Relaxed structures: Fe4Ni

The outermost plane of Fe on both faces of a (100) film of Fe4Ni was replaced by Mn or Ru. The film has 10 atoms in its cell. They relaxed, at the in-plane lattice that an earlier step gave it.

A (100) film of Fe4Ni, about 12 Å thick ({211} on the underlying cubic axes), spin-polarized, relaxed in PBEsol:
10
Lattice="3.9557 0 0 0 2.4132 0 0 0 23.3419" pbc="T T F"
Fe 0 2.258 6.562
Fe 1.978 0.829 7.595
Ni 0 1.652 8.819
Fe 1.978 0.084 9.929
Fe 0 0.84 11.129
Fe 1.978 1.659 12.213
Fe 0 0.002 13.413
Ni 1.978 0.847 14.523
Fe 0 1.671 15.746
Fe 1.978 0.241 16.78

A (100) film of Fe4Ni, about 12 Å thick ({211} on the underlying cubic axes), with Mn for the outermost Fe, spin-polarized, relaxed in PBEsol:
10
Lattice="3.9557 0 0 0 2.4132 0 0 0 23.2186" pbc="T T F"
Mn 0 0.155 6.665
Fe 1.978 1.281 7.49
Ni 0 1.561 8.857
Fe 1.978 0.145 9.825
Fe 0 0.819 11.099
Fe 1.978 1.68 12.12
Fe 0 2.355 13.394
Ni 1.978 0.938 14.361
Fe 0 1.218 15.729
Mn 1.978 2.344 16.554

A (100) film of Fe4Ni, about 12 Å thick ({211} on the underlying cubic axes), with Ru for the outermost Fe, spin-polarized, relaxed in PBEsol:
10
Lattice="3.9557 0 0 0 2.4132 0 0 0 23.2186" pbc="T T F"
Ru 0 1.731 6.371
Fe 1.978 0.625 7.506
Ni 0 1.71 8.792
Fe 1.978 0.09 9.882
Fe 0 0.842 11.059
Fe 1.978 1.657 12.159
Fe 0 2.409 13.337
Ni 1.978 0.789 14.427
Fe 0 1.874 15.713
Ru 1.978 0.768 16.848
